Orthorhombic V2S5 from first principles

V2S5 was built from Ta2O5 (I4/mmm) by replacing Ta by V, then replacing O by S, then relaxing it anew from a structure of space group P2/m.

How was it computed?
We optimised the atoms and lattice with plane-wave PBE in VASP, keeping the symmetry. We then ran r2SCAN (GPAW) on the result. For comparison we relaxed it with the machine-learned potential PET-OMat-S.

Computing times, on virtual CPUs of a shared server
Method | k-points | One run
PBE (VASP) | 8×8×5 | not given
r2SCAN (GPAW) | 8×8×5 | 19 min on 8 CPUs
PET-OMat-S | n/a | under 1 s on 1 CPU
One run is the wall time to compute the 7-atom cell from scratch, at fixed geometry with those k-points, plus any analysis of its bands, orbitals and charges, which differs between methods.

The cell relaxed into a higher symmetry, space group 65. A machine-learned potential finds that this structure, once disturbed, distorts and gains at least 133 meV per atom. The density of states is a broadened average over interpolated bands, and can be 20% or more from the value at the Fermi level itself. The formation energy's elemental references include the S8 molecule. Bulk V2S5 (P2/m) was computed with parallel spins. At its relaxed geometry under PBE, one antiparallel start ends about 60 meV per magnetic atom higher, and no other order was tried.

What does the calculation predict?
Method | Formation energy (eV/atom) | Spin moment per atom (μB) | Volume per atom (Å³) | Density of states at E_F (states/eV per atom)
PBE | −0.395 | 0.12 | 21.96 | 0.51
PET-OMat-S | −0.395 | n/a | 22.03 | n/a
r2SCAN | n/a | 0.07 | n/a | 0.42

It has no band gap in PBE, and the states at the Fermi level are mainly S p and V d.

What is known of its stability?
At 0 K, PET-OMat-S finds it unstable, with imaginary vibration at the zone centre (down to 145i cm⁻¹). In PBE another structure, of space group Pmmn, lies 122 meV/atom lower.

Where are the atoms?
The crystal is orthorhombic (Cmmm). Its primitive cell in POSCAR format:
V2S5
1.0
4.6179 0 -0.0376
0 4.5133 0
-2.2489 0 7.3952
S V
5 2
Direct
0.6523 0.5 0.8046
0.3477 0.5 0.1954
0.186 0 0.872
0.814 0 0.128
0.5 0 0.5
0.6498 0 0.7995
0.3502 0 0.2005